Relaxed structures: MnNi3

Films of MnNi3 with (111) faces were cut to different thicknesses. Each has the bulk's composition, and bare surfaces. The in-plane lattice was held at the bulk's, and all atoms relaxed.

The (111) surface of MnNi3 (Pm-3m), 4.1 Å film, spin-polarized, relaxed in PBE (VASP):
8
Lattice="5.0427 0 0 -2.5214 4.3671 0 0 0 15.0587" pbc="T T F"
Mn 2.521 1.456 6.396
Ni 0 1.476 6.564
Ni -1.243 3.629 6.564
Ni 1.243 3.629 6.564
Ni 1.279 0.738 8.494
Ni 3.764 0.738 8.494
Ni 2.521 2.891 8.494
Mn 0 2.911 8.663

The (111) surface of MnNi3 (Pm-3m), 6.2 Å film, spin-polarized, relaxed in PBE (VASP):
12
Lattice="5.0427 0 0 -2.5214 4.3671 0 0 0 17.1174" pbc="T T F"
Mn 2.521 1.456 6.448
Ni 0 1.453 6.544
Ni -1.263 3.64 6.544
Ni 1.263 3.64 6.544
Ni 1.261 0.728 8.559
Ni 3.782 0.728 8.559
Mn 0 2.911 8.559
Ni 2.521 2.911 8.559
Ni 2.521 0.002 10.573
Ni 1.263 2.182 10.573
Ni 3.78 2.182 10.573
Mn 0 0 10.669

The (111) surface of MnNi3 (Pm-3m), 8.2 Å film, spin-polarized, relaxed in PBE (VASP):
16
Lattice="5.0427 0 0 -2.5214 4.3671 0 0 0 19.176" pbc="T T F"
Mn 2.521 1.456 6.431
Ni 0 1.452 6.55
Ni -1.264 3.641 6.55
Ni 1.264 3.641 6.55
Ni 1.271 0.734 8.552
Ni 3.772 0.734 8.552
Mn 0 2.911 8.57
Ni 2.521 2.9 8.552
Mn 0 0 10.606
Ni 2.521 0.012 10.624
Ni 1.271 2.178 10.624
Ni 3.772 2.178 10.624
Ni 0 1.459 12.626
Ni -1.258 3.638 12.626
Ni 1.258 3.638 12.626
Mn 2.521 1.456 12.745
